Relaxed structures from a DFT study of Zr on Zn's site in ZnInGaO4 (R3m); ordered model

They can include metastable forms, forms that only their symmetry keeps from distorting, and reference structures, such as a clean host or a free molecule. Many lattices were held, and may come from another functional.

A supercell with the defect (9 Ga, 9 In, 36 O, 8 Zn and 1 Zr atoms, charge +2), relaxed in r2SCAN:
63
Lattice="-4.9757 -8.6182 0 -9.9514 0 0 3.3171 -3.8303 -8.603" pbc="T T T"
Zr -6.644 -3.835 -8.583
O -8.296 -10.534 -8.06
O -1.654 -10.518 -8.093
O -4.96 -4.79 -8.094
O 1.635 -4.8 -8.085
O -4.974 -10.537 -8.048
O -6.638 -7.655 -8.048
O -3.304 -7.652 -8.04
O -0.004 -7.652 -8.037
O -1.655 -4.793 -8.038
O -6.64 -3.834 -6.247
Ga -8.302 -10.539 -6.09
Ga -4.976 -10.538 -6.079
O -9.968 -9.581 -6.132
O -6.639 -9.579 -6.083
O -3.298 -9.585 -6.112
Ga -9.955 -7.659 -6.062
Ga -6.637 -7.659 -6.079
Ga -3.309 -7.656 -6.074
O -8.295 -6.687 -6.107
O -4.974 -6.683 -6.113
O -1.659 -6.704 -6.079
Ga -1.658 -4.793 -6.062
O -3.329 -3.844 -6.132
O 0.014 -3.841 -6.106
Ga -11.602 -10.504 -6.002
Ga -8.323 -4.806 -5.981
Ga -4.946 -4.796 -6.002
O -9.941 -7.672 -4.119
O -6.623 -7.653 -4.128
O -3.336 -7.672 -4.125
O -8.259 -4.768 -4.084
O -1.663 -4.774 -4.119
O -5.007 -4.748 -4.108
O -6.615 -1.963 -4.109
O -3.35 -1.934 -4.146
O 0.012 -1.91 -4.127
In -6.665 -9.593 -3.15
In -13.241 -9.592 -3.107
In -11.605 -6.7 -3.062
In -4.976 -6.672 -3.108
In -9.943 -9.576 -3.031
In -8.292 -6.708 -3.032
In -9.955 -3.827 -3.032
In -6.631 -3.829 -2.95
In -3.313 -3.822 -3.031
O -11.625 -8.622 -1.999
O -8.26 -8.628 -1.993
O -4.979 -8.62 -1.979
O -6.615 -5.773 -1.969
O -3.328 -5.756 -1.999
O -9.948 -5.743 -1.987
O -4.96 -2.864 -1.964
O -8.307 -2.843 -1.969
O -1.651 -2.839 -1.993
Zn -11.529 -8.595 -0.039
Zn -8.365 -8.598 -0.036
Zn -9.952 -5.744 -0.019
Zn -6.69 -5.693 -0.015
Zn -3.258 -5.685 -0.039
Zn -8.276 -2.945 -0.015
Zn -4.965 -2.865 -0.002
Zn -1.679 -2.944 -0.036

A supercell with the defect (25 Ga, 25 In, 100 O, 24 Zn and 1 Zr atoms, charge +2), relaxed in r2SCAN:
175
Lattice="-8.2929 -4.7879 8.603 0 9.5758 8.603 -8.2929 4.7879 -8.603" pbc="T T T"
Zr -8.293 4.788 -8.583
O -8.293 4.788 -6.242
Ga -9.985 3.811 -5.984
Ga -6.601 3.811 -5.984
Ga -8.293 6.741 -5.984
O -9.919 3.849 -4.089
O -6.667 3.849 -4.089
O -8.293 6.665 -4.089
In -13.263 1.919 -3.059
In -3.323 1.919 -3.059
In -8.293 10.526 -3.058
In -9.948 1.909 -3.015
In -6.638 1.909 -3.016
In -11.614 4.794 -3.015
In -4.972 4.794 -3.016
In -9.959 7.661 -3.016
In -6.627 7.661 -3.016
In -8.293 4.788 -2.932
O -11.613 2.871 -1.978
O -8.293 2.857 -1.953
O -4.973 2.871 -1.978
O -9.965 5.753 -1.953
O -6.621 5.753 -1.953
O -8.293 8.621 -1.978
Zn -11.601 2.878 -0.001
Zn -8.293 2.865 0.026
Zn -4.985 2.878 -0.001
Zn -9.958 5.749 0.026
Zn -6.627 5.749 0.026
Zn -8.293 8.608 -0.001
O -13.284 1.906 0.548
O -3.302 1.906 0.548
O -8.293 10.551 0.548
O -9.96 1.905 0.556
O -6.626 1.905 0.556
O -11.623 4.786 0.556
O -8.293 4.788 0.552
O -4.963 4.786 0.556
O -9.956 7.673 0.556
O -6.63 7.673 0.556
Ga -11.6 -0.967 2.532
Ga -8.293 -0.952 2.513
Ga -4.985 -0.967 2.532
O -13.282 -0.015 2.478
O -9.955 -0.003 2.509
O -6.631 -0.003 2.509
O -3.304 -0.015 2.478
Ga -13.275 1.912 2.532
Ga -9.955 1.913 2.527
Ga -6.63 1.913 2.526
Ga -3.311 1.912 2.532
O -14.947 2.869 2.478
O -11.624 2.865 2.5
O -8.293 2.868 2.497
O -4.962 2.865 2.5
O -1.639 2.869 2.478
Ga -14.93 4.801 2.532
Ga -11.614 4.786 2.527
Ga -8.293 4.788 2.525
Ga -4.972 4.786 2.526
Ga -1.656 4.801 2.532
O -13.273 5.744 2.509
O -9.955 5.748 2.497
O -6.63 5.748 2.497
O -3.313 5.744 2.509
Ga -13.264 7.658 2.513
Ga -9.951 7.665 2.526
Ga -6.634 7.665 2.527
Ga -3.322 7.658 2.514
O -11.611 8.623 2.509
O -8.293 8.634 2.5
O -4.975 8.623 2.509
Ga -11.623 10.53 2.532
Ga -8.293 10.54 2.532
Ga -4.963 10.53 2.532
O -9.958 11.51 2.478
O -6.628 11.51 2.478
O -11.624 -0.95 4.483
O -8.293 -0.923 4.468
O -4.961 -0.95 4.483
O -13.287 1.905 4.478
O -9.956 1.92 4.474
O -6.63 1.92 4.474
O -3.299 1.904 4.478
O -14.927 4.771 4.483
O -11.608 4.781 4.474
O -8.293 4.788 4.47
O -4.978 4.781 4.474
O -1.659 4.771 4.483
O -13.239 7.643 4.468
O -3.347 7.643 4.468
O -9.945 7.662 4.474
O -6.641 7.662 4.474
O -11.596 10.542 4.483
O -4.99 10.542 4.483
O -8.293 10.554 4.478
In -8.293 -2.83 5.468
In -9.955 0.014 5.547
In -6.631 0.014 5.547
In -11.608 2.874 5.548
In -8.293 2.877 5.544
In -4.977 2.874 5.548
In -13.258 5.736 5.547
In -9.948 5.743 5.544
In -6.638 5.743 5.544
In -3.328 5.736 5.547
In -14.89 8.597 5.468
In -11.596 8.614 5.547
In -8.293 8.616 5.548
In -4.99 8.614 5.547
In -1.695 8.597 5.468
O -9.939 -1.924 6.604
O -6.647 -1.925 6.603
O -11.605 0.963 6.621
O -8.293 0.96 6.611
O -4.981 0.963 6.621
O -13.261 3.832 6.621
O -9.95 3.831 6.608
O -6.636 3.831 6.608
O -3.324 3.832 6.621
O -14.929 6.719 6.604
O -11.608 6.702 6.611
O -8.293 6.702 6.608
O -4.978 6.702 6.611
O -1.657 6.719 6.604
O -13.283 9.569 6.603
O -9.95 9.568 6.621
O -6.636 9.568 6.621
O -3.303 9.569 6.603
Zn -10.018 -1.834 8.561
Zn -6.567 -1.834 8.561
Zn -11.614 0.974 8.593
Zn -8.293 0.983 8.576
Zn -4.972 0.974 8.593
Zn -13.256 3.819 8.593
Zn -9.946 3.834 8.571
Zn -6.64 3.834 8.571
Zn -3.33 3.819 8.593
Zn -14.89 6.605 8.561
Zn -1.695 6.605 8.561
Zn -11.588 6.69 8.576
Zn -8.293 6.696 8.571
Zn -4.998 6.69 8.576
Zn -13.165 9.593 8.561
Zn -9.935 9.571 8.593
Zn -6.65 9.571 8.593
Zn -3.421 9.593 8.561
O -8.293 -2.852 9.107
O -14.909 8.608 9.107
O -1.677 8.608 9.107
O -9.944 0.023 9.161
O -6.642 0.023 9.161
O -11.597 2.88 9.157
O -8.293 2.885 9.161
O -4.989 2.88 9.157
O -13.244 5.741 9.161
O -9.941 5.739 9.161
O -6.645 5.739 9.161
O -3.342 5.74 9.161
O -11.594 8.6 9.161
O -8.293 8.603 9.157
O -4.992 8.6 9.161
O -8.293 0.967 11.131
Ga -8.293 2.879 11.119
O -9.954 3.829 11.149
O -6.632 3.829 11.149
Ga -9.946 5.742 11.119
Ga -6.64 5.742 11.119
O -11.601 6.698 11.131
O -8.293 6.706 11.149
O -4.984 6.698 11.131
O -8.293 2.881 13.091
O -9.944 5.741 13.091
O -6.641 5.741 13.091
O -8.293 4.788 15.231

A supercell with the defect (9 Ga, 9 In, 36 O, 8 Zn and 1 Zr atoms, charge +2), relaxed in HSE06:
63
Lattice="-4.9688 -8.6062 0 -9.9376 0 0 3.3125 -3.825 -8.6122" pbc="T T T"
Zr -6.635 -3.831 -8.591
O -8.286 -10.52 -8.065
O -4.967 -10.524 -8.052
O -1.652 -10.512 -8.108
O -6.63 -7.644 -8.053
O -4.96 -4.78 -8.108
O 1.639 -4.79 -8.101
O -3.302 -7.643 -8.045
O -0.004 -7.644 -8.043
O -1.654 -4.786 -8.043
O -6.632 -3.83 -6.258
Ga -8.292 -10.525 -6.097
Ga -4.969 -10.523 -6.085
O -9.959 -9.57 -6.134
O -6.63 -9.566 -6.089
O -3.293 -9.574 -6.118
Ga -9.943 -7.648 -6.07
Ga -6.629 -7.649 -6.086
Ga -3.305 -7.646 -6.08
O -8.284 -6.675 -6.109
O -4.968 -6.672 -6.118
O -1.659 -6.696 -6.082
Ga -1.657 -4.788 -6.07
O -3.328 -3.841 -6.133
O 0.015 -3.837 -6.109
Ga -11.588 -10.489 -6.004
Ga -8.314 -4.801 -5.978
Ga -4.939 -4.792 -6.004
O -3.344 -1.931 -4.153
O -9.928 -7.661 -4.127
O -3.336 -7.663 -4.129
O -6.612 -7.645 -4.131
O -8.248 -4.762 -4.089
O -1.661 -4.768 -4.127
O -5.003 -4.745 -4.115
O -6.61 -1.961 -4.116
O 0.011 -1.904 -4.131
In -6.656 -9.58 -3.156
In -13.225 -9.579 -3.112
In -11.589 -6.691 -3.077
In -4.97 -6.664 -3.112
In -9.929 -9.564 -3.048
In -8.281 -6.7 -3.044
In -9.942 -3.822 -3.044
In -6.622 -3.824 -2.963
In -3.309 -3.817 -3.048
O -11.606 -8.61 -2.02
O -8.253 -8.616 -2.013
O -4.972 -8.608 -1.975
O -6.609 -5.762 -1.987
O -9.935 -5.736 -2.005
O -3.322 -5.746 -2.02
O -4.954 -2.86 -1.984
O -8.294 -2.843 -1.987
O -1.65 -2.839 -2.013
Zn -11.516 -8.584 -0.051
Zn -3.256 -5.679 -0.051
Zn -8.353 -8.588 -0.047
Zn -9.938 -5.737 -0.027
Zn -6.68 -5.688 -0.024
Zn -8.266 -2.94 -0.024
Zn -4.959 -2.862 -0.012
Zn -1.678 -2.939 -0.047

A supercell with the defect (9 Ga, 9 In, 36 O, 8 Zn and 1 Zr atoms, charge +2), relaxed in PBEsol:
63
Lattice="-4.9748 -8.6167 0 -9.9497 0 0 3.3166 -3.8296 -8.5971" pbc="T T T"
Zr -6.645 -3.837 -8.583
O -8.293 -10.531 -8.06
O -1.654 -10.519 -8.097
O -4.961 -4.788 -8.098
O 1.634 -4.8 -8.089
O -4.976 -10.534 -8.048
O -6.638 -7.657 -8.048
O -3.304 -7.651 -8.041
O -0.005 -7.652 -8.039
O -1.655 -4.792 -8.04
O -6.641 -3.836 -6.252
Ga -8.302 -10.538 -6.089
Ga -4.975 -10.537 -6.078
O -9.969 -9.581 -6.137
O -6.639 -9.579 -6.079
O -3.298 -9.585 -6.118
Ga -9.954 -7.658 -6.063
Ga -6.637 -7.658 -6.079
Ga -3.308 -7.655 -6.074
O -8.294 -6.685 -6.11
O -4.974 -6.681 -6.118
O -1.659 -6.703 -6.08
Ga -1.659 -4.793 -6.062
O -3.331 -3.845 -6.137
O 0.014 -3.842 -6.11
Ga -11.601 -10.504 -6.002
Ga -8.323 -4.806 -5.974
Ga -4.947 -4.796 -6.001
O -9.94 -7.672 -4.119
O -6.623 -7.651 -4.127
O -3.337 -7.671 -4.124
O -8.259 -4.769 -4.079
O -1.664 -4.773 -4.119
O -5.008 -4.747 -4.107
O -6.615 -1.964 -4.108
O -3.352 -1.936 -4.146
O 0.013 -1.911 -4.126
In -6.665 -9.592 -3.152
In -13.24 -9.591 -3.106
In -11.603 -6.699 -3.065
In -4.975 -6.671 -3.106
In -9.942 -9.575 -3.032
In -8.291 -6.708 -3.031
In -9.955 -3.827 -3.031
In -3.314 -3.823 -3.032
In -6.631 -3.829 -2.949
O -11.623 -8.62 -2.002
O -8.259 -8.628 -1.996
O -4.979 -8.619 -1.981
O -6.615 -5.772 -1.97
O -3.327 -5.756 -2.002
O -9.948 -5.744 -1.99
O -4.96 -2.864 -1.967
O -8.306 -2.843 -1.97
O -1.652 -2.839 -1.996
Zn -11.531 -8.592 -0.043
Zn -8.362 -8.597 -0.039
Zn -9.951 -5.744 -0.024
Zn -6.689 -5.696 -0.016
Zn -3.259 -5.688 -0.043
Zn -8.277 -2.943 -0.016
Zn -4.964 -2.864 -0.006
Zn -1.678 -2.942 -0.04
